Trigonal Zr4In2BN from first principles

The starting structure is a calculated one from the Open Quantum Materials Database.

Method
The geometry is from r2SCAN (our DFT code, 500 eV cutoff) under symmetry constraints. Single-point runs followed with the hybrid HSE06 (our DFT code). Values from PBEsol (our DFT code) follow a separate relaxation.

Computing times, on virtual CPUs of a shared AMD EPYC server
Method | k-points | One run
r2SCAN (our DFT code) | 12×12×2 | 41 s on 1 CPU
PBEsol (our DFT code) | 12×12×2 | 22 s on 1 CPU
r2SCAN+rVV10 (VASP) | 12×12×2 | not given
HSE06 (our DFT code) | 10×10×2 | 34 s on 4 CPUs
One run is the wall time to compute the 8-atom cell from scratch, at fixed geometry with those k-points, plus any analysis of its bands, orbitals and charges, which differs between methods.

The resistivity is only the part that phonons cause in a perfect, ordered crystal, by the Boltzmann equation with harmonic phonons and no thermal expansion. In tests, half of 74 compounds measured 1.1 to 2 times r2SCAN's value, or 1.2 to 2.1 times PBEsol's, in part from their defects. A quarter measured more, carbides often several times as much, and a few about a third less than was computed. The mean over directions is the inverse of the mean conductivity, and is near a polycrystal's value. HSE06 tends to make a metal's bands too wide and its moments too large, so a GGA is often nearer to measurement. The density of states is a broadened average over interpolated bands, and can be 20% or more from the value at the Fermi level itself.

Structure
The crystal is trigonal (P-3m1). Its primitive cell in extended XYZ format, in Å:
8
Lattice="3.391 0 0 -1.6955 2.9367 0 0 0 14.9762" pbc="T T T"
B 0 0 0
N 0 0 7.488
Zr 0 1.958 1.303
Zr 1.695 0.979 13.673
Zr 0 1.958 6.296
Zr 1.695 0.979 8.68
In 0 1.958 11.147
In 1.695 0.979 3.829

Stability
At 0 K, r2SCAN finds no imaginary vibration in a supercell of 256 atoms.

Properties
Property | r2SCAN | HSE06 | PBEsol
Formation energy (eV/atom) | −0.883 | n/a | −0.844
Volume per atom (Å³) | 18.64 | n/a | 18.13
Resistivity from phonons at 300 K (mean over directions), in μΩ cm | 33.3 | n/a | 32.7
Bulk modulus (GPa) | n/a | n/a | 121
Density of states at E_F (states/eV per atom) | 0.38 | 0.31 | 0.43

It has no band gap in r2SCAN, and the states at the Fermi level are mainly Zr d. It has none in HSE06 either. r2SCAN-L in the program VASP has no result, as it failed a test of convergence.